Relaxed structures: LaRhNiSi2

In LaRhNiSi2, one Ni atom in 5 was replaced by Al or Cu. All runs used one cell of 25 atoms, in which the atoms and the lattice relaxed.

Al substituting for Ni in LaRhNiSi2 (I-4m2), 1 in 5, relaxed in r2SCAN (VASP):
{"group": "I-4", "cell": {"a": 9.204, "c": 10.152}, "sites": [["Al", "2d", 0, 0.5, 0.75], ["La", "2b", 0, 0, 0.5], ["La", "8g", 0.0977, 0.7021, 0.0046], ["Ni", "8g", 0.1022, 0.2014, 0.2505], ["Rh", "2c", 0, 0.5, 0.25], ["Rh", "8g", 0.0962, 0.2046, 0.7502], ["Si", "4e", 0, 0, 0.1379], ["Si", "8g", 0.101, 0.7038, 0.3671], ["Si", "8g", 0.1045, 0.7076, 0.6184]]}

Al substituting for Ni in LaRhNiSi2 (I-4m2), 1 in 5, relaxed in PBEsol (VASP):
{"group": "I-4", "cell": {"a": 9.11, "c": 10.105}, "sites": [["Al", "2d", 0, 0.5, 0.75], ["La", "2b", 0, 0, 0.5], ["La", "8g", 0.0979, 0.7011, 0.0043], ["Ni", "8g", 0.1022, 0.2012, 0.2497], ["Rh", "2c", 0, 0.5, 0.25], ["Rh", "8g", 0.0958, 0.204, 0.7509], ["Si", "4e", 0, 0, 0.1327], ["Si", "8g", 0.1008, 0.7043, 0.3685], ["Si", "8g", 0.1048, 0.7084, 0.6171]]}

Cu substituting for Ni in LaRhNiSi2 (I-4m2), 1 in 5, relaxed in r2SCAN (VASP):
{"group": "I-4", "cell": {"a": 9.229, "c": 10.027}, "sites": [["Cu", "2d", 0, 0.5, 0.75], ["La", "2b", 0, 0, 0.5], ["La", "8g", 0.0992, 0.7003, 0.0001], ["Ni", "8g", 0.1013, 0.201, 0.25], ["Rh", "2c", 0, 0.5, 0.25], ["Rh", "8g", 0.0995, 0.1992, 0.7501], ["Si", "4e", 0, 0, 0.1319], ["Si", "8g", 0.0998, 0.7009, 0.3697], ["Si", "8g", 0.1022, 0.7036, 0.6275]]}

Cu substituting for Ni in LaRhNiSi2 (I-4m2), 1 in 5, relaxed in PBEsol (VASP):
{"group": "I-4", "cell": {"a": 9.135, "c": 9.98}, "sites": [["Cu", "2d", 0, 0.5, 0.75], ["La", "2b", 0, 0, 0.5], ["La", "8g", 0.0993, 0.7003, 0.0001], ["Ni", "8g", 0.1012, 0.201, 0.2497], ["Rh", "2c", 0, 0.5, 0.25], ["Rh", "8g", 0.0994, 0.1992, 0.7502], ["Si", "4e", 0, 0, 0.1291], ["Si", "8g", 0.0996, 0.701, 0.3716], ["Si", "8g", 0.1021, 0.7035, 0.6259]]}
